Relaxed structures: NbWS2Se2

Sheets with different numbers of (001) layers were taken from layered NbWS2Se2, stacked as in the bulk. Indices refer to the conventional cell of the ordered crystal (Pm). Each sheet stands free in vacuum, and its atoms and in-plane lattice relaxed.

NbWS2Se2 (Pm), relaxed in PBE+D3(BJ) (VASP):
{"group": "Pm", "cell": {"a": 5.714, "b": 3.3, "c": 6.378, "beta": 108.06}, "sites": [["Nb", "1b", 0.513, 0.5, 0.998], ["S", "1a", 0.5795, 0, 0.7375], ["S", "1a", 0.7583, 0, 0.2575], ["Se", "1b", 0.0678, 0.5, 0.7251], ["Se", "1b", 0.258, 0.5, 0.271], ["W", "1a", 0.986, 0, 0.9987]]}

NbWS2Se2 (Pm), relaxed in r2SCAN+rVV10 (VASP):
{"group": "Pm", "cell": {"a": 5.774, "b": 3.336, "c": 6.574, "beta": 107.63}, "sites": [["Nb", "1b", 0.5148, 0.5, 0.9979], ["S", "1a", 0.5845, 0, 0.7464], ["S", "1a", 0.7568, 0, 0.2488], ["Se", "1b", 0.0707, 0.5, 0.7374], ["Se", "1b", 0.2513, 0.5, 0.2588], ["W", "1a", 0.9844, 0, 0.9985]]}

A sheet of NbWS2Se2 (Pm), 1 layer, relaxed in PBE+D3(BJ) (VASP):
6
Lattice="5.7295 0 0 0 3.3102 0 0 0 16.308" pbc="T T F"
Se 4.678 1.655 6.488
S 1.854 0 6.582
W 3.672 0 8.154
Nb 0.957 1.655 8.154
S 1.854 0 9.725
Se 4.678 1.655 9.819

A sheet of NbWS2Se2 (Pm), 2 layers, relaxed in PBE+D3(BJ) (VASP):
12
Lattice="5.7203 0 0 0 3.3036 0 0 0 22.3643" pbc="T T F"
Se 4.68 1.652 6.468
S 1.862 0 6.553
W 3.673 0 8.14
Nb 0.967 1.652 8.134
S 1.857 0 9.704
Se 4.688 1.652 9.791
Se 2.68 1.652 12.571
S 5.578 0 12.66
W 1.675 0 14.227
Nb 4.682 1.652 14.229
S 5.579 0 15.806
Se 2.678 1.652 15.898

A sheet of NbWS2Se2 (Pm), 2 layers, relaxed in r2SCAN+rVV10 (VASP):
12
Lattice="5.7759 0 0 0 3.3362 0 0 0 22.3643" pbc="T T F"
Se 4.709 1.668 6.4
S 1.886 0 6.465
W 3.697 0 8.043
Nb 0.979 1.668 8.038
S 1.88 0 9.605
Se 4.716 1.668 9.673
Se 2.701 1.668 12.691
S 5.648 0 12.758
W 1.688 0 14.324
Nb 4.742 1.668 14.325
S 5.649 0 15.894
Se 2.698 1.668 15.965
